Relaxed structures: ScSbSe2Te

Biaxial strain was applied to ScSbSe2Te in the (0001) plane. Positive strain is tensile. Indices refer to the conventional cell of the ordered crystal (R3m). The atoms and the rest of the lattice relaxed, so that the only stress is the imposed one.

ScSbSe2Te (R3m), -0.8% biaxial strain in the (0001) plane, relaxed in PBE+D3(BJ) (VASP):
{"group": "R3m", "cell": {"a": 3.946, "c": 57.978}, "sites": [["Sb", "3a", 0, 0, 0.3024], ["Sb", "3a", 0, 0, 0.7009], ["Sc", "3a", 0, 0, 0.1979], ["Sc", "3a", 0, 0, 0.8064], ["Se", "3a", 0, 0, 0.0015], ["Se", "3a", 0, 0, 0.1169], ["Se", "3a", 0, 0, 0.5023], ["Se", "3a", 0, 0, 0.6083], ["Te", "3a", 0, 0, 0.3994], ["Te", "3a", 0, 0, 0.8931]]}

ScSbSe2Te (R3m), +0.8% biaxial strain in the (0001) plane, relaxed in PBE+D3(BJ) (VASP):
{"group": "R3m", "cell": {"a": 4.01, "c": 57.359}, "sites": [["Sb", "3a", 0, 0, 0.2993], ["Sb", "3a", 0, 0, 0.6975], ["Sc", "3a", 0, 0, 0.1938], ["Sc", "3a", 0, 0, 0.802], ["Se", "3a", 0, 0, 0.3914], ["Se", "3a", 0, 0, 0.4977], ["Se", "3a", 0, 0, 0.8828], ["Se", "3a", 0, 0, 0.9986], ["Te", "3a", 0, 0, 0.1071], ["Te", "3a", 0, 0, 0.6009]]}

ScSbSe2Te (R3m), +1.6% biaxial strain in the (0001) plane, relaxed in PBE+D3(BJ) (VASP):
{"group": "R3m", "cell": {"a": 4.041, "c": 57.042}, "sites": [["Sb", "3a", 0, 0, 0.2994], ["Sb", "3a", 0, 0, 0.6975], ["Sc", "3a", 0, 0, 0.1938], ["Sc", "3a", 0, 0, 0.802], ["Se", "3a", 0, 0, 0.3912], ["Se", "3a", 0, 0, 0.4977], ["Se", "3a", 0, 0, 0.8826], ["Se", "3a", 0, 0, 0.9985], ["Te", "3a", 0, 0, 0.1072], ["Te", "3a", 0, 0, 0.601]]}

ScSbSe2Te (R3m), +1.6% biaxial strain in the (0001) plane, other dimensions held, relaxed in PBE+D3(BJ) (VASP):
{"group": "R3m", "cell": {"a": 4.041, "c": 57.683}, "sites": [["Sb", "3a", 0, 0, 0.2996], ["Sb", "3a", 0, 0, 0.6973], ["Sc", "3a", 0, 0, 0.1937], ["Sc", "3a", 0, 0, 0.8021], ["Se", "3a", 0, 0, 0.3907], ["Se", "3a", 0, 0, 0.4976], ["Se", "3a", 0, 0, 0.8822], ["Se", "3a", 0, 0, 0.9985], ["Te", "3a", 0, 0, 0.1076], ["Te", "3a", 0, 0, 0.6015]]}
